Crystal record: MoRu2Al6 (Fmmm)

The starting structure is that of RuAl2 (I4/mmm), with 1/3 of the Ru replaced by Mo in one ordered arrangement.

Method
VASP relaxed the cell in r2SCAN, with PBE PAW potentials (Al, Mo_sv, Ru_pv), a 450 eV cutoff, Gaussian smearing of 0.1 eV. A copy was also relaxed with PBEsol (VASP) and the machine-learned potential SevenNet-l3i5.

Computing times, on virtual CPUs of a shared AMD EPYC server
Method | k-points | One run
r2SCAN (VASP) | 9×9×9 | not given
r2SCAN (GPAW) | 9×9×9 | 18 min on 8 CPUs
PBEsol (VASP) | 9×9×9 | not given
SevenNet-l3i5 | n/a | 1 s on 1 CPU
One run is the wall time to compute the 9-atom cell from scratch, at fixed geometry with those k-points, plus any analysis of its bands, orbitals and charges, which differs between methods.

The density of states is a broadened average over interpolated bands, and can be 20% or more from the value at the Fermi level itself. The k-mesh alone can make changes of about 3% in the density of states, so its trend here is hardly resolved.

Properties
Method | Formation energy (eV/atom) | Volume per atom (Å³) | Density of states at E_F (states/eV per atom)
r2SCAN | −0.517 | 14.21 | 0.65
PBEsol | −0.450 | 14.17 | 0.69
SevenNet-l3i5 | −0.562 | 14.42 | n/a

It has no band gap in r2SCAN, and the states at the Fermi level are mainly Mo d and Ru d.

Stability
At 0 K, SevenNet-l3i5 finds it unstable, with imaginary vibration at the zone centre (down to 29i cm⁻¹).

Structure
data_MoRu2Al6
_symmetry_space_group_name_H-M 'Fmmm'
_symmetry_Int_Tables_number 69
_cell_length_a 4.484
_cell_length_b 8.456
_cell_length_c 13.49
_cell_angle_alpha 90
_cell_angle_beta 90
_cell_angle_gamma 90
loop_
_atom_site_label
_atom_site_fract_x
_atom_site_fract_y
_atom_site_fract_z
Al1 0 0.1572 0.3305
Al2 0 0.1598 0
Mo1 0 0 0.5
Ru1 0 0 0.1684